Relaxed structures: GeSi2

The amount of Ga in GeSi2 was varied, by putting it in place of one Ge atom in cells of 36, 24 and 12 atoms. In each cell the atoms and the lattice relaxed.

Ga substituting for Ge in GeSi2 (C2/m), 8.33% Ga, relaxed in PBE (GPAW):
36
Lattice="-4.1511 -5.9165 -5.0342 -4.1511 5.9165 -5.0342 4.7365 0 -10.062" pbc="T T T"
Si -1.816 -1.974 -17.03
Si -1.816 1.974 -17.03
Ga -4.691 0 -15.308
Ge -0.655 -1.964 -14.894
Ge -0.655 1.964 -14.894
Si -1.212 -3.932 -13.592
Si -1.216 0 -13.575
Si -1.212 3.932 -13.592
Si -3.549 0 -13.169
Si -4.156 -1.968 -11.977
Si 2.357 0 -11.978
Si -4.156 1.968 -11.977
Si 0.007 -3.944 -11.575
Si 0.026 0 -11.562
Si 0.007 3.944 -11.575
Ge -0.551 -1.976 -10.289
Ge -7.08 0 -10.285
Ge -0.551 1.976 -10.289
Ge -3.004 -1.984 -9.84
Ge 3.511 0 -9.836
Ge -3.004 1.984 -9.84
Si -3.582 -3.962 -8.561
Si -3.591 0 -8.566
Si -3.582 3.962 -8.561
Si 0.601 -1.975 -8.142
Si -5.924 0 -8.149
Si 0.601 1.975 -8.142
Si -0.022 0 -6.942
Si -2.346 -3.948 -6.541
Si -2.36 0 -6.547
Si -2.346 3.948 -6.541
Ge -2.93 -1.972 -5.249
Ge -2.93 1.972 -5.249
Ge 1.164 0 -4.827
Si -1.762 -1.971 -3.112
Si -1.762 1.971 -3.112

Ga substituting for Ge in GeSi2 (C2/m), 12.5% Ga, relaxed in PBE (GPAW):
24
Lattice="-2.3728 3.9333 5.0336 2.3728 3.9333 -5.0336 -10.7013 -3.9333 -5.0447" pbc="T T T"
Si -6.563 1.982 -6.968
Si -8.893 -1.966 -6.567
Si -8.893 1.966 -6.567
Ga -9.469 0 -5.255
Ge -2.944 1.966 -5.242
Ge -5.4 1.96 -4.827
Ge 1.159 3.933 -4.804
Si -5.961 0 -3.503
Si -5.993 3.933 -3.535
Si -8.283 0 -3.126
Si -1.767 1.973 -3.108
Si -8.326 3.933 -3.126
Si -2.377 0 -1.908
Si -8.936 1.952 -1.935
Si -2.419 3.933 -1.912
Si -4.708 0 -1.502
Si -4.748 3.933 -1.522
Ge -11.84 0 -0.246
Ge -5.317 1.967 -0.208
Ge -7.773 1.973 0.206
Ge -1.208 3.933 0.187
Si -1.808 1.988 1.503
Si -1.808 5.879 1.503
Si -4.14 1.961 1.925

Ga substituting for Ge in GeSi2 (C2/m), 25% Ga, relaxed in PBE (GPAW):
12
Lattice="6.5569 -1.9417 -0.0103 -2.3864 3.9029 5.0634 -2.4035 -3.9206 5.0691" pbc="T T T"
Si 2.391 -0.003 1.933
Si 1.755 -1.962 3.141
Si -0.57 -1.965 3.528
Si -0.562 1.952 3.512
Ge -1.18 -3.919 4.852
Ga -1.17 0.003 4.873
Ge 2.945 -1.954 5.261
Ge 2.935 1.95 5.276
Si 2.323 -3.895 6.573
Si 2.342 -0.014 6.587
Si 0.023 -0.001 7.005
Si -0.63 -1.949 8.194
